Relaxed structures: Ru3Rh

Biaxial strain was applied to Ru3Rh in the (110) plane. Positive strain is tensile. The atoms and the rest of the lattice relaxed, so that the only stress is the imposed one.

Ru3Rh (Pm-3m), +1% biaxial strain in the (110) plane, relaxed in PBEsol:
{"group": "Cmmm", "cell": {"a": 5.302, "b": 5.384, "c": 3.807}, "sites": [["Rh", "2a", 0, 0, 0], ["Ru", "2b", 0, 0.5, 0], ["Ru", "4f", 0.25, 0.25, 0.5]]}

Ru3Rh (Pm-3m), +2% biaxial strain in the (110) plane, relaxed in PBEsol:
{"group": "Cmmm", "cell": {"a": 5.277, "b": 5.437, "c": 3.845}, "sites": [["Rh", "2a", 0, 0, 0], ["Ru", "2b", 0, 0.5, 0], ["Ru", "4f", 0.25, 0.25, 0.5]]}

Ru3Rh (Pm-3m), +3% biaxial strain in the (110) plane, relaxed in PBEsol:
{"group": "Cmmm", "cell": {"a": 5.253, "b": 5.49, "c": 3.882}, "sites": [["Rh", "2a", 0, 0, 0], ["Ru", "2b", 0, 0.5, 0], ["Ru", "4f", 0.25, 0.25, 0.5]]}

Ru3Rh (Pm-3m), +3% biaxial strain in the (110) plane, other dimensions held, relaxed in PBEsol:
{"group": "Cmmm", "cell": {"a": 5.33, "b": 5.49, "c": 3.882}, "sites": [["Rh", "2a", 0, 0, 0], ["Ru", "2b", 0, 0.5, 0], ["Ru", "4f", 0.25, 0.25, 0.5]]}
